Relaxed structures: In3NAsSb

Biaxial strain was applied to In3NAsSb in the (0001) plane. Positive strain is tensile. The atoms and the rest of the lattice relaxed, so that the only stress is the imposed one.

In3NAsSb (P3m1), -0.8% biaxial strain in the (0001) plane, relaxed in PBEsol:
{"group": "P3m1", "cell": {"a": 4.073, "c": 20.973}, "sites": [["As", "1a", 0, 0, 0.1162], ["As", "1c", "2/3", "1/3", 0.4873], ["In", "1a", 0, 0, 0.5384], ["In", "1a", 0, 0, 0.9918], ["In", "1b", "1/3", "2/3", 0.1653], ["In", "1b", "1/3", "2/3", 0.6645], ["In", "1c", "2/3", "1/3", 0.365], ["In", "1c", "2/3", "1/3", 0.7883], ["N", "1a", 0, 0, 0.6406], ["N", "1b", "1/3", "2/3", 0.7674], ["Sb", "1b", "1/3", "2/3", 0.2989], ["Sb", "1c", "2/3", "1/3", 0.9264]]}

In3NAsSb (P3m1), +0.8% biaxial strain in the (0001) plane, relaxed in PBEsol:
{"group": "P3m1", "cell": {"a": 4.138, "c": 20.755}, "sites": [["As", "1a", 0, 0, 0.117], ["As", "1c", "2/3", "1/3", 0.4878], ["In", "1a", 0, 0, 0.5375], ["In", "1a", 0, 0, 0.9911], ["In", "1b", "1/3", "2/3", 0.1646], ["In", "1b", "1/3", "2/3", 0.6642], ["In", "1c", "2/3", "1/3", 0.364], ["In", "1c", "2/3", "1/3", 0.7881], ["N", "1a", 0, 0, 0.6407], ["N", "1b", "1/3", "2/3", 0.7678], ["Sb", "1b", "1/3", "2/3", 0.2997], ["Sb", "1c", "2/3", "1/3", 0.9274]]}

In3NAsSb (P3m1), +1.6% biaxial strain in the (0001) plane, relaxed in PBEsol:
{"group": "P3m1", "cell": {"a": 4.171, "c": 20.642}, "sites": [["As", "1a", 0, 0, 0.1173], ["As", "1c", "2/3", "1/3", 0.4881], ["In", "1a", 0, 0, 0.537], ["In", "1a", 0, 0, 0.9907], ["In", "1b", "1/3", "2/3", 0.1642], ["In", "1b", "1/3", "2/3", 0.6641], ["In", "1c", "2/3", "1/3", 0.3634], ["In", "1c", "2/3", "1/3", 0.7882], ["N", "1a", 0, 0, 0.6408], ["N", "1b", "1/3", "2/3", 0.768], ["Sb", "1b", "1/3", "2/3", 0.3001], ["Sb", "1c", "2/3", "1/3", 0.928]]}

In3NAsSb (P3m1), +1.6% biaxial strain in the (0001) plane, other dimensions held, relaxed in PBEsol:
{"group": "P3m1", "cell": {"a": 4.171, "c": 20.865}, "sites": [["As", "1a", 0, 0, 0.1174], ["As", "1c", "2/3", "1/3", 0.4878], ["In", "1a", 0, 0, 0.5371], ["In", "1a", 0, 0, 0.9913], ["In", "1b", "1/3", "2/3", 0.1646], ["In", "1b", "1/3", "2/3", 0.6642], ["In", "1c", "2/3", "1/3", 0.3638], ["In", "1c", "2/3", "1/3", 0.7883], ["N", "1a", 0, 0, 0.64], ["N", "1b", "1/3", "2/3", 0.7674], ["Sb", "1b", "1/3", "2/3", 0.3001], ["Sb", "1c", "2/3", "1/3", 0.9282]]}
